Magnetic moments of HfMn6Si6 (P6/mmm)

The starting structure is that of ZrCo6Ge6 (P6/mmm), with Co replaced by Mn, Zr replaced by Hf, and Ge replaced by Si.

VASP relaxed the atoms and the lattice in PBE, with PBE PAW potentials (Si, Mn_pv, Hf_pv), a 520 eV cutoff, Gaussian smearing of 0.1 eV and 6×6×4 k-points along the computed cell's own vectors. The spins are collinear and spin–orbit coupling is left out, so no moment has an orbital part. An atom's moment is the part within a sphere round it, so the atoms' moments needn't add up to the cell's. In a test, such moments on V to Ni lay typically 0.2 to 0.4 μB from measured ordered moments. In a test, a search of spin orders like the one below ended with antiparallel spins for three in four known antiferromagnets, and with parallel ones for seven in eight ferromagnets.

Computing times, on virtual CPUs of a shared server
Method | k-points | Work | Runs | Total CPU time
PBE (VASP) | 6×6×4 | 1 cell of 13 atoms, relaxed | 5 | 1.8 h
A total includes any relaxation, mostly from another method's geometry, and further runs for band edges, spin states, other properties or references, whose cells and meshes can differ.

The PBE formation energy is against the pure elements, each relaxed by the same method, and has no fitted corrections. In a test on known compounds, such values lay typically 0.05 eV per atom from measured enthalpies, and over 0.18 in one case of ten. It doesn't show whether the crystal is stable against other compounds.

The crystal is hexagonal (P6/mmm). Its 13-atom cell in POSCAR format:
HfMn6Si6
1.0
4.963 0 0
-2.4815 4.298 0
0 0 7.8369
Si Mn Hf
6 6 1
Direct
0.6667 0.3333 0.5
0 0 0.3466
0 0 0.6534
0.3333 0.6667 0
0.6667 0.3333 0
0.3333 0.6667 0.5
0 0.5 0.7509
0.5 0 0.2491
0.5 0.5 0.2491
0 0.5 0.2491
0.5 0 0.7509
0.5 0.5 0.7509
0 0 0

Spin moments in μB, in the same order of atoms:
PBE: −0.07 −0.07 −0.07 −0.06 −0.06 −0.07 1.80 1.80 1.80 1.80 1.80 1.80 −0.15

Net spin moment of the 13-atom cell: PBE gives 10.32 μB
Formation energy: PBE gives −0.475 eV/atom
Volume: PBE gives 12.86 Å³ per atom

In PBE the state given has parallel spins, and no gap or one of under 0.1 eV. Its spins started with sizes of 4 μB on Mn. The crystal was first relaxed from a start with parallel spins, and two other patterns of signs were then tried at that geometry. The first state is the one given. The nearest other had antiparallel spins that cancel, and lay within 1 meV per atom of Mn of it, above or below. So small a difference leaves the true order open. The relaxation kept the symmetry of the atoms and their starting spins. Any distortions of under 0.02 Å were then averaged out.